Crystal record: YAgS2 (Pmm2)

This crystal was modelled from YAgSe2 (Pmm2) by replacing Se by S.

Method
r2SCAN: meta-GGA DFT (VASP), gave the structure
PBEsol: plane-wave DFT (Quantum ESPRESSO), relaxed for itself
SevenNet-l3i5: machine-learned potential, relaxed for itself
MS0: meta-GGA DFT (VASP), relaxed for itself

Computing times, on virtual CPUs of a shared Intel Xeon server
Method | k-points | One run
r2SCAN (VASP) | 10×8×10 | not given
PBEsol (Quantum ESPRESSO) | 10×8×10 | 1.9 min on 4 CPUs
rSCAN (VASP) | 10×8×10 | not given
MS0 (VASP) | 10×8×10 | not given
HSE06 (VASP) | 10×8×10 | not given
SevenNet-l3i5 | n/a | under 1 s on 1 CPU
One run is the wall time to compute the 4-atom cell from scratch, at fixed geometry with those k-points, plus any analysis of its bands, orbitals and charges, which differs between methods. HSE06 (VASP) takes its exact exchange from every second k-point along each axis.

The formation energy's elemental references include the S8 molecule. MS0 is the first meta-GGA “made simple”. MS0 typically makes a semiconductor's gap 0.6 eV too narrow. The density of states is a broadened average over interpolated bands, and can be 20% or more from the value at the Fermi level itself.

Structure
The crystal is orthorhombic (Pmm2). Its primitive cell in extended XYZ format, in Å:
4
Lattice="4.0203 0 0 0 5.2966 0 0 0 3.9628" pbc="T T T"
S 0 2.648 3.052
S 2.01 0 1.436
Y 2.01 2.648 1.01
Ag 0 0 3.799

Stability
At 0 K, PBEsol finds no imaginary vibration at the zone centre, though SevenNet-l3i5 finds almost no stiffness against one strain.

Properties
Band gap (eV): r2SCAN gives 0.00, PBEsol gives 0.00, MS0 gives 0.12
Formation energy (eV/atom): r2SCAN gives −1.477, PBEsol gives −1.302, SevenNet-l3i5 gives −1.235, MS0 gives −1.351
Volume per atom (Å³): r2SCAN gives 21.10, PBEsol gives 20.10, SevenNet-l3i5 gives 21.25, MS0 gives 21.31
Bulk modulus (GPa): PBEsol gives 68
Density of states at E_F (states/eV per atom): r2SCAN gives 0.08, PBEsol gives 0.11
Shear modulus (GPa): PBEsol gives 29
Debye temperature from elasticity (K): PBEsol gives 284
Highest phonon at Γ (cm⁻¹): PBEsol gives 301, SevenNet-l3i5 gives 261

It has no band gap in r2SCAN, and the states at the Fermi level are mainly S p, Ag d and Y d.